Relaxed structures: Sc3Ag3VTe8

Hydrostatic pressure was applied to Sc3Ag3VTe8. The atoms and the lattice relaxed at each pressure.

Sc3Ag3VTe8 (R-3m), at 1.5 GPa, spin-polarized, relaxed in PBEsol:
{"group": "R-3m", "cell": {"a": 7.897, "c": 21.311}, "sites": [["Ag", "9d", 0, 0.5, 0.5], ["Sc", "9e", 0, 0.5, 0], ["Te", "6c", 0, 0, 0.252], ["Te", "18h", 0.0137, 0.5068, 0.7461], ["V", "3a", 0, 0, 0]]}

Sc3Ag3VTe8 (R-3m), at 3 GPa, spin-polarized, relaxed in PBEsol:
{"group": "R-3m", "cell": {"a": 7.822, "c": 21.213}, "sites": [["Ag", "9d", 0, 0.5, 0.5], ["Sc", "9e", 0, 0.5, 0], ["Te", "6c", 0, 0, 0.2518], ["Te", "18h", 0.0121, 0.5061, 0.7467], ["V", "3a", 0, 0, 0]]}

Sc3Ag3VTe8 (R-3m), at 6 GPa, spin-polarized, relaxed in PBEsol:
{"group": "R-3m", "cell": {"a": 7.686, "c": 21.079}, "sites": [["Ag", "9d", 0, 0.5, 0.5], ["Sc", "9e", 0, 0.5, 0], ["Te", "6c", 0, 0, 0.2516], ["Te", "18h", 0.0095, 0.5047, 0.7477], ["V", "3a", 0, 0, 0]]}
